Monoclinic In5GaSe3S3 from first principles

The starting structure is that of InSe (R3m), with 1/2 of the Se replaced by S and 1/6 of the In replaced by Ga in one ordered arrangement.

We optimised the atoms and lattice with plane-wave HSE06+D3 in VASP, keeping the symmetry. For comparison we relaxed it with r2SCAN+D3(BJ) (our DFT code) and the machine-learned potential MACE-MPA-0+D3(BJ).

Computing times, on virtual CPUs of a shared AMD EPYC server
Method | k-points | One run
HSE06+D3 (VASP) | 4×2×4 | not given
r2SCAN+D3(BJ) (our DFT code) | 7×3×7 | 2.2 min on 2 CPUs
r2SCAN+D3(BJ)-ATM (our DFT code) | 7×3×7 | 98 s on 1 CPU
MACE-MPA-0+D3(BJ) | n/a | under 1 s on 1 CPU
One run is the wall time to compute the 12-atom cell from scratch, at fixed geometry with those k-points, plus any analysis of its bands, orbitals and charges, which differs between methods. Semilocal runs correct the energies, forces and stresses of HSE06+D3 (VASP) for a coarse k-mesh, and a single run's time leaves them out.

The formation energy's elemental references include the S8 molecule. HSE06+D3 (VASP): In tests on layered crystals, this functional mostly had a layer's own lattice within 1%, but put the layers 2 to 3% too far apart. The HSE06+D3 k-mesh is coarse, which can put its gap about 0.1 eV off.

data_In5GaSe3S3
_symmetry_space_group_name_H-M 'Cm'
_symmetry_Int_Tables_number 8
_cell_length_a 20.301
_cell_length_b 3.891
_cell_length_c 8.698
_cell_angle_alpha 90
_cell_angle_beta 104.42
_cell_angle_gamma 90
loop_
_atom_site_label
_atom_site_fract_x
_atom_site_fract_y
_atom_site_fract_z
S1 0.2076 0 0.8664
S2 0.9409 0 0.461
S3 0.5395 0 0.886
Ga1 0.0011 0 0.9994
Se1 0.2766 0 0.4905
Se2 0.8805 0 0.8543
Se3 0.6038 0 0.476
In1 0.0328 0 0.3129
In2 0.7032 0 0.3343
In3 0.6672 0 0.004
In4 0.3704 0 0.3324
In5 0.334 0 0.0021

Method | Band gap (eV) | Formation energy (eV/atom) | Volume per atom (Å³) | Bulk modulus (GPa)
HSE06+D3 | 1.55 | n/a | 27.73 | n/a
r2SCAN+D3(BJ) | 1.07 | −0.703 | 27.20 | n/a
MACE-MPA-0+D3(BJ) | n/a | −0.557 | 27.92 | 29

In HSE06+D3 the gap is direct; the valence edge is mainly Se p and S p. rVV10 in our DFT code disagrees on the band gap, giving 0.15 eV. Local-orbital rev-vdW-DF2 in the program CP2K disagrees on the band gap, giving 0.59 eV.

At 0 K, rVV10 in our DFT code finds no imaginary vibration at the zone centre.